Relaxed structures: MnZnSnSe4

One point defect at a time was put into MnZnSnSe4: Zn vacancy; Sn-on-Se antisite (next to 2 Mn, 1 Sn and 1 Zn); Se interstitial. The perfect cell has 28 atoms. Its lattice was held, and the atoms relaxed.

MnZnSnSe4 (Imma), spin-polarized, relaxed in r2SCAN:
{"group": "Imma", "cell": {"a": 7.661, "b": 7.824, "c": 11.101}, "sites": [["Mn", "4c", 0.25, 0.25, 0.25], ["Se", "8h", 0, 0.0177, 0.2434], ["Se", "8i", 0.2491, 0.25, 0.4941], ["Sn", "4a", 0, 0, 0], ["Zn", "4e", 0, 0.25, 0.6433]]}

MnZnSnSe4 (Imma), spin-polarized, relaxed in PBEsol:
{"group": "Imma", "cell": {"a": 7.632, "b": 7.739, "c": 10.743}, "sites": [["Mn", "4c", 0.25, 0.25, 0.25], ["Se", "8h", 0, 0.0261, 0.2534], ["Se", "8i", 0.2451, 0.25, 0.4801], ["Sn", "4a", 0, 0, 0], ["Zn", "4e", 0, 0.25, 0.6322]]}

A neutral Zn vacancy in MnZnSnSe4 (Imma), 28-atom cell, spin-polarized, relaxed in r2SCAN:
27
Lattice="-7.6607 0 0 0 -7.8239 0 0 0 11.1007" pbc="T T T"
Se -5.781 -1.956 0.058
Se -1.88 -1.956 0.058
Se 0 -3.716 2.707
Se 0 -0.196 2.707
Mn -5.653 -1.956 2.79
Mn -2.008 -1.956 2.79
Se -3.83 -3.747 2.869
Se -3.83 -0.165 2.869
Zn 0 -5.868 3.936
Sn -3.83 -3.891 5.527
Se -5.757 -1.956 5.524
Se -1.904 -1.956 5.524
Sn -3.83 -0.021 5.527
Se -5.73 -5.868 5.617
Se -1.93 -5.868 5.617
Zn 0 -1.956 7.143
Se -3.83 -7.678 8.25
Se -3.83 -4.057 8.25
Se 0 -7.68 8.358
Mn -5.748 -5.868 8.385
Mn -1.913 -5.868 8.385
Se 0 -4.056 8.358
Zn -3.83 -1.956 9.564
Se -5.75 -5.868 11.043
Se -1.911 -5.868 11.043
Sn 0 -7.739 11.07
Sn 0 -3.997 11.07

A neutral Zn vacancy in MnZnSnSe4 (Imma), 28-atom cell, spin-polarized, relaxed in PBEsol:
27
Lattice="-7.6316 0 0 0 -7.7386 0 0 0 10.7433" pbc="T T T"
Se -5.718 -1.935 0.25
Se -1.914 -1.935 0.25
Se -3.816 -3.607 2.661
Se 0 -3.62 2.711
Mn -5.635 -1.935 2.696
Mn -1.997 -1.935 2.696
Se -3.816 -0.262 2.661
Se 0 -0.249 2.711
Zn 0 -5.804 3.931
Se -5.756 -1.935 5.143
Se -1.876 -1.935 5.143
Sn -3.816 -3.863 5.35
Sn -3.816 -0.006 5.35
Se -5.754 -5.804 5.584
Se -1.877 -5.804 5.584
Zn 0 -1.935 6.747
Se 0 -7.564 8.012
Se 0 -4.044 8.012
Se -3.816 -7.541 8.088
Mn -5.747 -5.804 8.079
Mn -1.885 -5.804 8.079
Se -3.816 -4.066 8.088
Zn -3.816 -1.935 9.397
Se -5.658 -5.804 10.52
Se -1.974 -5.804 10.52
Sn 0 -7.652 10.732
Sn 0 -3.956 10.732

A neutral Sn-on-Se antisite (next to 2 Mn, 1 Sn and 1 Zn) in MnZnSnSe4 (Imma), 28-atom cell, spin-polarized, relaxed in r2SCAN:
28
Lattice="-7.6607 0 0 0 -7.8239 0 0 0 11.1007" pbc="T T T"
Sn 0 -3.887 0.044
Se -5.71 -1.901 0.061
Se -1.951 -1.901 0.061
Zn -3.83 -5.852 1.488
Mn -5.648 -1.808 2.695
Mn -2.013 -1.808 2.695
Se 0 -0.175 2.668
Se -3.83 -3.769 2.796
Sn 0 -3.761 2.921
Se -3.83 -0.031 2.898
Zn 0 -6.055 4.129
Se -5.783 -2.011 5.386
Se -1.877 -2.011 5.386
Sn -3.83 -3.946 5.519
Sn -3.83 -0.051 5.62
Se -5.729 -5.926 5.684
Se -1.931 -5.926 5.684
Zn 0 -1.987 7.12
Se -3.83 -4.012 8.234
Se -3.83 -7.694 8.279
Se 0 -7.697 8.342
Mn -5.727 -5.861 8.35
Mn -1.933 -5.861 8.35
Se 0 -4.039 8.45
Zn -3.83 -1.938 9.543
Sn 0 -7.82 11.036
Se -5.718 -5.905 10.986
Se -1.943 -5.905 10.986

A neutral Sn-on-Se antisite (next to 2 Mn, 1 Sn and 1 Zn) in MnZnSnSe4 (Imma), 28-atom cell, spin-polarized, relaxed in PBEsol:
28
Lattice="-7.6316 0 0 0 -7.7386 0 0 0 10.7433" pbc="T T T"
Sn 0 -3.86 0.039
Se -5.679 -1.896 0.203
Se -1.953 -1.896 0.203
Zn -3.816 -5.743 1.39
Se -3.816 -3.575 2.604
Mn -5.634 -1.819 2.641
Mn -1.998 -1.819 2.641
Se 0 -0.311 2.664
Se -3.816 -0.076 2.702
Sn 0 -3.659 2.901
Zn 0 -6.003 4.018
Se -5.794 -1.99 5.064
Se -1.837 -1.99 5.064
Sn -3.816 -3.907 5.337
Sn -3.816 -0.042 5.432
Se -5.744 -5.849 5.596
Se -1.888 -5.849 5.596
Zn 0 -1.953 6.781
Se 0 -7.549 7.985
Se -3.816 -7.563 8.132
Mn -5.689 -5.815 8.07
Mn -1.942 -5.815 8.07
Se -3.816 -4.037 8.072
Se 0 -4.035 8.084
Zn -3.816 -1.938 9.354
Se -5.68 -5.809 10.54
Se -1.951 -5.809 10.54
Sn 0 -7.731 10.685

A neutral Se interstitial in MnZnSnSe4 (Imma), 28-atom cell, spin-polarized, relaxed in r2SCAN:
29
Lattice="-7.6607 0 0 0 -7.8239 0 0 0 11.1007" pbc="T T T"
Sn 0.001 -7.754 0.038
Se -1.836 -5.723 0.035
Sn -7.517 -3.89 0.044
Se -5.7 -1.923 0.07
Se -1.775 -2.05 0.185
Zn -3.828 -5.773 1.555
Se -7.579 -3.807 2.734
Mn -5.714 -1.955 2.71
Se -7.621 -0.129 2.73
Se -3.772 -0.117 2.666
Se -3.793 -3.731 2.833
Mn -1.808 -2.012 2.824
Zn -0.039 -5.876 3.971
Sn -3.796 -7.657 5.25
Se -5.923 -1.952 5.326
Se -5.779 -5.814 5.548
Sn -3.948 -3.795 5.529
Se -1.976 -1.892 5.453
Se -1.949 -5.795 5.638
Zn -0.091 -1.923 7.098
Se -4.705 -0.584 7.626
Mn -5.753 -5.973 8.237
Se -3.848 -4.107 8.236
Mn -1.855 -5.712 8.335
Se -0.118 -7.629 8.393
Se -7.595 -3.98 8.398
Se -3.383 -7.538 9.364
Zn -3.688 -2.239 9.775
Se -5.695 -5.821 10.969

A neutral Se interstitial in MnZnSnSe4 (Imma), 28-atom cell, spin-polarized, relaxed in PBEsol:
29
Lattice="-7.6316 0 0 0 -7.7386 0 0 0 10.7433" pbc="T T T"
Sn -0.031 -7.554 0.046
Se -5.63 -1.751 0.148
Se -1.837 -1.932 0.268
Zn -3.731 -5.713 1.424
Se -3.73 -0.177 2.479
Se -0.047 -3.722 2.646
Se -3.78 -3.595 2.634
Mn -5.781 -1.937 2.638
Mn -1.859 -1.956 2.676
Se -0.061 -0.198 2.749
Zn -0.078 -5.795 3.992
Sn -3.853 -7.678 5.123
Se -5.916 -1.949 5.093
Se -1.956 -1.937 5.099
Sn -3.952 -3.835 5.332
Se -5.808 -5.823 5.556
Se -1.949 -5.767 5.654
Zn -0.161 -1.8 6.804
Se -4.661 -0.865 7.56
Se -0.078 -7.369 8.034
Se -3.767 -4.207 8.025
Se -0.019 -3.948 7.97
Mn -5.43 -6.225 8.134
Mn -1.818 -5.619 8.059
Se -3.225 -7.309 9.054
Zn -3.722 -2.335 9.513
Se -1.824 -5.483 10.537
Se -5.64 -5.705 10.609
Sn -7.42 -3.691 10.643
